Relaxed structures: WSi2

In WSi2, one Si atom in 18 was replaced by Al, P or As. All runs used one cell of 27 atoms, in which the atoms and the lattice relaxed.

WSi2 (P6222), relaxed in N12 (VASP):
{"group": "P6_222", "cell": {"a": 4.597, "c": 6.606}, "sites": [["Si", "6j", 0.1636, 0.3272, 0.5], ["W", "3d", 0, 0.5, "1/6"]]}

WSi2 (P6222), relaxed in HSE06 (our DFT code):
{"group": "P6_222", "cell": {"a": 4.577, "c": 6.59}, "sites": [["Si", "6i", 0.1634, 0.3268, 0], ["W", "3c", 0, 0.5, "2/3"]]}

Al substituting for Si in WSi2 (P6222), 1 in 18, relaxed in r2SCAN (our DFT code):
27
Lattice="-6.9051 3.9841 -0.0097 0 -7.9681 0 4.6127 0 6.5918" pbc="T T T"
Al 0 -6.662 0
W 0 -3.946 0
Si -2.303 -2.68 -0.002
Si -4.621 -1.316 0.001
Si 0 -1.309 0
W -2.336 -0.022 0.002
W 1.162 -5.961 2.235
Si -1.161 -4.645 2.184
Si -3.417 -3.345 2.193
Si 1.178 -3.325 2.2
W -1.144 -1.997 2.205
Si -3.486 -0.641 2.188
Si 1.121 -0.635 2.181
Si -1.127 0.641 2.19
W -3.451 1.997 2.193
W -3.455 -1.977 4.347
Si 1.194 -4.625 4.394
Si -1.166 -3.343 4.392
W 1.158 -1.987 4.39
Si -1.131 -0.66 4.398
Si 1.125 0.639 4.389
Si -3.471 0.659 4.382
W -1.149 1.987 4.377
Si -3.414 3.349 4.401
Si 2.329 -5.3 6.582
W 0.044 -4.006 6.58
Si 0.011 1.304 6.584

Al substituting for Si in WSi2 (P6222), 1 in 18, relaxed in PBEsol (our DFT code):
27
Lattice="-6.8969 3.9801 -0.0101 0 -7.9602 0 4.6076 0 6.5879" pbc="T T T"
Al 0 -6.655 0
W 0 -3.942 0
Si -2.3 -2.677 -0.001
Si -4.616 -1.316 0.001
Si 0 -1.308 0
W -2.333 -0.023 0.002
W 1.161 -5.956 2.233
Si -1.159 -4.64 2.183
Si -3.415 -3.339 2.191
Si 1.175 -3.321 2.199
W -1.142 -1.995 2.204
Si -3.48 -0.642 2.186
Si 1.123 -0.637 2.182
Si -1.126 0.642 2.188
W -3.447 1.995 2.189
W -3.45 -1.976 4.345
Si 1.191 -4.622 4.392
Si -1.163 -3.338 4.39
W 1.157 -1.985 4.388
Si -1.13 -0.66 4.395
Si 1.126 0.641 4.387
Si -3.464 0.659 4.379
W -1.147 1.985 4.374
Si -3.412 3.343 4.396
Si 2.327 -5.296 6.577
W 0.044 -4.003 6.576
Si 0.011 1.304 6.579

Al substituting for Si in WSi2 (P6222), 1 in 18, relaxed in N12 (VASP):
27
Lattice="-6.9254 3.9957 -0.0126 0 -7.9915 0 4.6291 0 6.5906" pbc="T T T"
Al 0 -6.688 0
W 0 -3.959 0
Si -2.31 -2.688 -0.002
Si -4.645 -1.326 -0.001
Si 0 -1.309 0
W -2.345 -0.023 0.002
W 1.166 -5.976 2.238
Si -1.162 -4.656 2.184
Si -3.424 -3.354 2.191
Si 1.181 -3.332 2.201
W -1.143 -2.003 2.205
Si -3.498 -0.642 2.183
Si 1.13 -0.638 2.183
Si -1.127 0.643 2.186
W -3.46 2.004 2.187
W -3.462 -1.98 4.34
Si 1.201 -4.638 4.395
Si -1.169 -3.353 4.392
W 1.164 -1.992 4.391
Si -1.135 -0.66 4.394
Si 1.128 0.642 4.387
Si -3.478 0.663 4.377
W -1.154 1.992 4.373
Si -3.426 3.358 4.395
Si 2.348 -5.322 6.579
W 0.048 -4.019 6.576
Si 0.014 1.308 6.58

Al substituting for Si in WSi2 (P6222), 1 in 18, relaxed in HSE06 (our DFT code):
27
Lattice="-6.9016 3.9818 -0.0102 0 -7.9637 0 4.6109 0 6.5722" pbc="T T T"
Al 0 -6.658 0
W 0 -3.944 0
Si -2.302 -2.679 -0.002
Si -4.619 -1.315 0
Si 0 -1.308 0
W -2.335 -0.022 0.003
W 1.162 -5.958 2.228
Si -1.161 -4.64 2.178
Si -3.415 -3.343 2.186
Si 1.178 -3.324 2.194
W -1.142 -1.996 2.199
Si -3.485 -0.64 2.181
Si 1.122 -0.636 2.175
Si -1.125 0.64 2.182
W -3.449 1.995 2.186
W -3.452 -1.976 4.334
Si 1.194 -4.622 4.381
Si -1.166 -3.342 4.38
W 1.158 -1.986 4.376
Si -1.13 -0.658 4.384
Si 1.124 0.639 4.376
Si -3.469 0.658 4.368
W -1.149 1.986 4.363
Si -3.412 3.346 4.387
Si 2.328 -5.296 6.562
W 0.044 -4.004 6.559
Si 0.011 1.303 6.564

P substituting for Si in WSi2 (P6222), 1 in 18, relaxed in r2SCAN (our DFT code):
27
Lattice="-6.8617 3.9656 0.0187 0 -7.9312 0 4.5565 0 6.6176" pbc="T T T"
P 0 -6.637 0
Si -2.314 -5.242 0.01
W 0 -3.98 0
Si -2.292 -2.674 0.006
Si 0 -1.318 0
W -2.27 0.017 0.008
Si -4.57 1.291 0.013
W 1.131 -5.957 2.181
Si -1.179 -4.616 2.217
Si -3.411 -3.31 2.225
Si 1.168 -3.321 2.201
W -1.148 -1.984 2.201
Si -3.452 -0.653 2.228
Si 1.116 -0.647 2.207
Si -1.138 0.639 2.242
W -3.436 1.99 2.225
Si 1.147 -4.619 4.408
Si -1.167 -3.326 4.394
W 1.131 -1.976 4.412
Si -1.127 -0.65 4.419
Si -3.473 0.645 4.436
Si 1.106 0.655 4.411
W -1.157 1.982 4.435
Si -3.421 3.319 4.43
W -3.436 -1.991 4.456
W -0.035 -3.949 6.629
Si 0.009 -1.276 6.627

P substituting for Si in WSi2 (P6222), 1 in 18, relaxed in PBEsol (our DFT code):
27
Lattice="-6.8545 3.9607 0.0188 0 -7.9214 0 4.5516 0 6.6122" pbc="T T T"
P 0 -6.62 0
Si -2.309 -5.241 0.01
W 0 -3.983 0
Si 0 -1.313 0
W -2.266 0.019 0.008
Si -4.567 1.29 0.014
W 1.13 -5.948 2.184
Si -1.174 -4.613 2.217
Si -3.408 -3.306 2.222
Si 1.165 -3.316 2.2
W -1.145 -1.983 2.198
Si -3.448 -0.652 2.225
Si 1.117 -0.646 2.204
Si -1.136 0.642 2.236
W -3.433 1.988 2.222
Si 1.145 -4.613 4.406
Si -1.167 -3.319 4.395
W -3.433 -1.988 4.447
W 1.13 -1.973 4.409
Si -1.129 -0.652 4.414
Si -3.467 0.645 4.431
Si 1.105 0.654 4.409
W -1.158 1.978 4.433
Si -3.42 3.314 4.427
W -0.037 -3.942 6.623
Si 2.264 -2.671 6.617
Si 0.006 -1.281 6.621

P substituting for Si in WSi2 (P6222), 1 in 18, relaxed in N12 (VASP):
27
Lattice="-6.8777 3.9735 0.0217 0 -7.947 0 4.5642 0 6.6147" pbc="T T T"
P 0 -6.628 0
Si -2.309 -5.265 0.013
W 0 -4.015 0
Si 0 -1.296 0
W -2.265 0.029 0.01
Si -4.584 1.287 0.017
W 1.128 -5.972 2.184
Si -1.181 -4.628 2.224
Si -3.421 -3.317 2.224
Si 1.168 -3.329 2.2
W -1.148 -1.992 2.191
Si -3.463 -0.655 2.225
Si 1.118 -0.647 2.203
Si -1.135 0.647 2.231
W -3.448 1.996 2.225
Si 1.149 -4.628 4.411
Si -1.178 -3.326 4.405
W 1.134 -1.977 4.411
Si -1.133 -0.655 4.412
Si -3.482 0.644 4.436
Si 1.107 0.656 4.412
W -1.165 1.982 4.445
Si -3.432 3.327 4.434
W -3.442 -1.999 4.453
W -0.048 -3.944 6.626
Si 2.27 -2.687 6.62
Si -0.004 -1.292 6.623

As substituting for Si in WSi2 (P6222), 1 in 18, relaxed in r2SCAN (our DFT code):
27
Lattice="-6.8901 3.9782 0.0067 0 -7.9565 0 4.587 0 6.6435" pbc="T T T"
As 0 -6.668 0
W 0 -3.962 0
Si -2.302 -2.676 0.002
Si 0 -1.356 0
Si -4.557 -1.274 0.013
W -2.313 -0.004 0.003
Si -4.589 1.302 0.004
W 1.154 -5.958 2.226
Si -1.176 -4.638 2.21
Si -3.414 -3.326 2.225
Si 1.177 -3.322 2.211
W -1.146 -1.988 2.21
Si -3.471 -0.647 2.229
Si 1.126 -0.646 2.214
W -3.443 1.998 2.223
Si -1.16 0.628 2.277
Si 1.168 -4.625 4.421
Si -1.143 -3.35 4.373
W -3.457 -1.98 4.424
W 1.14 -1.98 4.427
Si -1.127 -0.659 4.44
Si -3.48 0.656 4.439
Si 1.111 0.652 4.425
W -1.157 1.99 4.44
Si -3.429 3.332 4.436
Si 2.254 -5.252 6.637
W 0.01 -3.982 6.647

As substituting for Si in WSi2 (P6222), 1 in 18, relaxed in PBEsol (our DFT code):
27
Lattice="-6.8817 3.9736 0.0069 0 -7.9472 0 4.5811 0 6.6376" pbc="T T T"
As 0 -6.655 0
W 0 -3.962 0
Si -2.298 -2.672 0.002
Si 0 -1.352 0
Si -4.555 -1.278 0.013
W -2.309 -0.003 0.004
Si -4.584 1.301 0.005
W 1.152 -5.951 2.226
Si -1.172 -4.635 2.208
Si -3.411 -3.322 2.222
Si 1.173 -3.317 2.21
W -1.144 -1.987 2.207
Si -3.465 -0.646 2.226
Si 1.126 -0.646 2.211
W -3.439 1.996 2.22
Si -1.157 0.63 2.272
Si 1.165 -4.62 4.418
Si -1.143 -3.343 4.373
W -3.453 -1.978 4.418
W 1.139 -1.978 4.424
Si -1.129 -0.661 4.436
Si -3.474 0.657 4.434
Si 1.111 0.652 4.422
W -1.156 1.987 4.438
Si -3.426 3.328 4.433
Si 2.254 -5.251 6.632
W 0.008 -3.976 6.641

As substituting for Si in WSi2 (P6222), 1 in 18, relaxed in N12 (VASP):
27
Lattice="-6.9052 3.9863 0.0091 0 -7.9726 0 4.5946 0 6.6379" pbc="T T T"
As 0 -6.674 0
W -4.592 -3.985 0.006
W 0 -3.98 0
Si -4.575 -1.285 0.012
Si 0 -1.347 0
W -2.314 0.001 0.003
Si -4.598 1.302 0.007
W 1.153 -5.971 2.222
Si -1.176 -4.651 2.21
Si -3.422 -3.333 2.225
Si 1.179 -3.328 2.209
W -1.15 -1.993 2.206
Si -3.48 -0.65 2.228
Si 1.126 -0.644 2.21
W -3.451 2.003 2.224
Si -1.16 0.632 2.268
Si 1.169 -4.636 4.419
Si -1.151 -3.355 4.379
W -3.463 -1.985 4.425
W 1.14 -1.983 4.423
Si -1.134 -0.665 4.437
Si -3.49 0.658 4.438
Si 1.111 0.653 4.422
W -1.161 1.993 4.441
Si -3.437 3.342 4.437
Si 2.264 -5.271 6.635
Si 2.288 -2.684 6.64

As substituting for Si in WSi2 (P6222), 1 in 18, relaxed in HSE06 (our DFT code):
27
Lattice="-6.888 3.9753 0.007 0 -7.9505 0 4.5852 0 6.6209" pbc="T T T"
As 0 -6.662 0
W 0 -3.96 0
Si -2.302 -2.678 0.002
Si -4.559 -1.273 0.011
Si 0 -1.35 0
W -2.311 -0.003 0.005
Si -4.586 1.297 0.005
W 1.153 -5.953 2.216
Si -1.177 -4.634 2.203
Si -3.411 -3.326 2.221
Si 1.176 -3.32 2.205
W -1.145 -1.989 2.202
Si -3.47 -0.646 2.222
Si 1.123 -0.643 2.205
W -3.443 2 2.215
Si -1.156 0.626 2.266
Si 1.167 -4.622 4.406
Si -1.147 -3.349 4.362
W -3.455 -1.978 4.412
W 1.14 -1.976 4.413
Si -1.125 -0.659 4.424
Si 1.109 0.649 4.407
Si -3.479 0.655 4.423
W -1.158 1.986 4.426
Si -3.426 3.333 4.423
Si 2.256 -5.248 6.617
W 0.008 -3.978 6.623
